Relaxed structures: RbNiF3

In RbNiF3, every Ni atom was replaced by Mg or Zn. Each began in the structure of RbNiF3, and the atoms and the lattice relaxed within its symmetry.

RbZnF3 (Pm-3m), relaxed in LDA (VASP):
{"group": "Pm-3m", "cell": {"a": 4.035}, "sites": [["F", "3c", 0, 0.5, 0.5], ["Rb", "1a", 0, 0, 0], ["Zn", "1b", 0.5, 0.5, 0.5]]}

RbZnF3 (Pm-3m), held on the lattice of RbNiF3, relaxed in LDA (VASP):
{"group": "Pm-3m", "cell": {"a": 3.955}, "sites": [["F", "3c", 0, 0.5, 0.5], ["Rb", "1a", 0, 0, 0], ["Zn", "1b", 0.5, 0.5, 0.5]]}

RbZnF3 (Pm-3m), held on the lattice of RbNiF3, relaxed in PBEsol (Quantum ESPRESSO):
{"group": "Pm-3m", "cell": {"a": 4.036}, "sites": [["F", "3c", 0, 0.5, 0.5], ["Rb", "1a", 0, 0, 0], ["Zn", "1b", 0.5, 0.5, 0.5]]}
